Relaxed structures: CoRhF6

In CoRhF6, every Co atom was replaced by Mn or Fe. Each began in the structure of CoRhF6, and the atoms and the lattice relaxed within its symmetry.

CoRhF6 (R-3), spin-polarized, relaxed in PBEsol:
{"group": "R-3", "cell": {"a": 4.963, "c": 13.431}, "sites": [["Co", "3a", 0, 0, 0], ["F", "18f", 0.0007, 0.363, 0.7496], ["Rh", "3b", 0, 0, 0.5]]}

CoRhF6 (R-3), spin-polarized, relaxed in HSE06:
{"group": "R-3", "cell": {"a": 5.151, "c": 13.517}, "sites": [["Co", "3a", 0, 0, 0], ["F", "18f", 0.0154, 0.3854, 0.2486], ["Rh", "3b", 0, 0, 0.5]]}

MnRhF6 (R-3), spin-polarized, not the ground state, relaxed in PBEsol:
{"group": "R-3", "cell": {"a": 4.999, "c": 13.48}, "sites": [["F", "18f", 0.0062, 0.6359, 0.7486], ["Mn", "3a", 0, 0, 0], ["Rh", "3b", 0, 0, 0.5]]}

MnRhF6 (R-3), spin-polarized, not the ground state, relaxed in r2SCAN:
{"group": "R-3", "cell": {"a": 4.937, "c": 13.618}, "sites": [["F", "18f", 0.0039, 0.3579, 0.7492], ["Mn", "3a", 0, 0, 0], ["Rh", "3b", 0, 0, 0.5]]}

FeRhF6 (R-3), spin-polarized, relaxed in r2SCAN:
{"group": "R-3", "cell": {"a": 4.976, "c": 13.581}, "sites": [["F", "18f", 0.003, 0.6406, 0.7489], ["Fe", "3a", 0, 0, 0], ["Rh", "3b", 0, 0, 0.5]]}

FeRhF6 (R-3), spin-polarized, relaxed in HSE06:
{"group": "R-3", "cell": {"a": 5.122, "c": 13.493}, "sites": [["F", "18f", 0.0029, 0.3849, 0.7491], ["Fe", "3a", 0, 0, 0], ["Rh", "3b", 0, 0, 0.5]]}

MnRhF6 (R-3), held on the lattice of CoRhF6, spin-polarized, relaxed in PBEsol:
{"group": "R-3", "cell": {"a": 4.963, "c": 13.431}, "sites": [["F", "18f", 0.0061, 0.3645, 0.7486], ["Mn", "3a", 0, 0, 0], ["Rh", "3b", 0, 0, 0.5]]}

MnRhF6 (R-3), held on the lattice of CoRhF6, spin-polarized, relaxed in r2SCAN:
{"group": "R-3", "cell": {"a": 4.932, "c": 13.486}, "sites": [["F", "18f", 0.004, 0.3552, 0.7492], ["Mn", "3a", 0, 0, 0], ["Rh", "3b", 0, 0, 0.5]]}
